Relaxed structures: Al4GeO8

One point defect at a time was put into Al4GeO8: Al vacancy (4-fold site); Al interstitial. The perfect cell has 26 atoms. Its lattice was held, and the atoms relaxed.

A neutral Al vacancy (4-fold site) in Al4GeO8 (C2/m), 26-atom cell, spin-polarized, relaxed in r2SCAN (VASP):
25
Lattice="0 -5.8259 0 5.8558 -1.4565 -0.0035 0.6695 1.4565 7.5285" pbc="T T T"
Ge 5.804 -4.375 0.05
O 4.682 -5.818 0.601
O 4.681 -2.919 0.57
O 0.8 -0.012 1.589
O 0.804 -2.907 1.664
Al 3.883 -5.828 2.186
Al 3.921 -2.915 2.16
O 2.981 -4.359 2.346
O 2.985 -1.471 2.352
Al 1.183 -4.399 2.751
Al 1.166 -1.432 2.762
O 5.142 -5.809 3.443
O 5.187 -2.947 3.407
O 1.309 -0.003 3.962
O 1.358 -2.908 4.068
Al 5.387 -4.399 4.709
Al 5.479 -1.432 4.708
O 3.674 -4.222 5.313
O 3.73 -1.628 5.269
Al 2.523 -2.899 5.399
O 5.793 -5.831 5.833
O 5.691 -2.912 5.852
O 1.714 -2.866 6.95
O 1.763 -0.009 6.995
Ge 6.456 -5.807 7.509

A neutral Al interstitial in Al4GeO8 (C2/m), 26-atom cell, spin-polarized, relaxed in r2SCAN (VASP):
27
Lattice="0 -5.8259 0 5.8558 -1.4565 -0.0035 0.6695 1.4565 7.5285" pbc="T T T"
Ge 0.097 -2.909 0.014
Al 1.695 -5.827 0.198
O 4.926 -5.817 0.673
O 4.753 -3.031 0.661
O 0.96 -2.897 1.661
O 0.964 -0.018 1.753
Al 4.031 -5.802 2.187
Al 4.035 -2.948 2.238
O 3.128 -1.469 2.42
O 3.075 -4.373 2.482
Al 1.239 -4.361 2.781
Al 1.269 -1.468 2.79
O 5.297 -5.805 3.436
O 5.296 -2.927 3.478
O 1.449 -2.902 4.085
O 1.426 -0.013 4.119
Al 5.477 -4.356 4.752
Al 5.498 -1.461 4.773
O 3.611 -4.374 5.136
O 3.659 -1.453 5.059
Al 2.719 -2.886 5.319
Al 2.685 -0.031 5.339
O 5.789 -5.793 5.83
O 5.782 -2.933 5.889
O 2.028 -2.808 6.915
O 1.817 -0.024 6.865
Ge 4.656 0.036 7.286

A neutral Al interstitial in Al4GeO8 (C2/m), 26-atom cell, spin-polarized, relaxed in PBEsol (Quantum ESPRESSO):
27
Lattice="0 -5.8513 0 5.8736 -1.4628 0.0052 0.6827 1.4628 7.5633" pbc="T T T"
Ge 0.089 -2.921 0.017
Al 1.693 -5.852 0.19
O 4.931 -5.843 0.688
O 4.764 -3.053 0.66
O 0.963 -2.913 1.674
O 0.963 -0.018 1.756
Al 4.062 -5.83 2.223
Al 4.053 -2.962 2.25
O 3.138 -1.472 2.428
O 3.088 -4.399 2.488
Al 1.249 -4.38 2.791
Al 1.272 -1.476 2.799
O 5.326 -5.833 3.474
O 5.316 -2.938 3.504
O 1.465 -2.914 4.103
O 1.435 -0.013 4.129
Al 5.507 -4.374 4.787
Al 5.526 -1.466 4.812
O 3.635 -4.395 5.15
O 3.682 -1.452 5.095
Al 2.739 -2.898 5.35
Al 2.695 -0.027 5.357
O 5.823 -5.817 5.875
O 5.804 -2.945 5.921
O 1.837 -0.033 6.898
O 2.046 -2.811 6.957
Ge 4.67 0.042 7.331
